Trigonal Zr4WN5 from first principles

This crystal was modelled from Zr4CrN5 (R-3m; itself made from ZrN by substitution) by replacing Cr by W.

How was it computed?
Structure relaxed by r2SCAN in the program VASP. Relaxed separately: PBEsol (VASP) and the machine-learned potential MACE-MPA-0.

Computing times, on virtual CPUs of a shared Intel Xeon server
Method | k-points | One run
r2SCAN (VASP) | 12×12×12 | 2.8 min on 12 CPUs
PBEsol (VASP) | 12×12×12 | 2.2 min on 8 CPUs
MS2 (VASP) | 12×12×12 | 7.3 min on 6 CPUs
MACE-MPA-0 | n/a | under 1 s on 1 CPU
One run is the wall time to compute the 10-atom cell from scratch, at fixed geometry with those k-points, plus any analysis of its bands, orbitals and charges, which differs between methods.

A machine-learned potential finds that this structure, once disturbed, distorts and gains at least 8 meV per atom. The density of states is a broadened average over interpolated bands, and can be 20% or more from the value at the Fermi level itself.

Where are the atoms?
The crystal is trigonal (R-3m). Its primitive cell in POSCAR format:
Zr4WN5
1.0
1.6101 2.7887 0
-1.6101 2.7887 0
0 -1.8591 12.9585
N W Zr
5 1 4
Direct
0 0 0
0.4025 0.4025 0.2075
0.8031 0.8031 0.4093
0.1969 0.1969 0.5907
0.5975 0.5975 0.7925
0.5 0.5 0.5
0.7008 0.7008 0.1023
0.1027 0.1027 0.3081
0.8973 0.8973 0.6919
0.2992 0.2992 0.8977

What is known of its stability?
At 0 K, MACE-MPA-0 finds it unstable, with imaginary vibration in a supercell of 40 atoms (down to 110i cm⁻¹).

What does the calculation predict?
Property | r2SCAN | PBEsol | MACE-MPA-0
Formation energy (eV/atom) | −1.559 | −1.583 | −1.394
Volume per atom (Å³) | 11.64 | 11.39 | 11.87
Bulk modulus (GPa) | n/a | n/a | 254
Density of states at E_F (states/eV per atom) | 0.39 | 0.39 | n/a

It has no band gap in r2SCAN, and the states at the Fermi level are mainly Zr d and W d.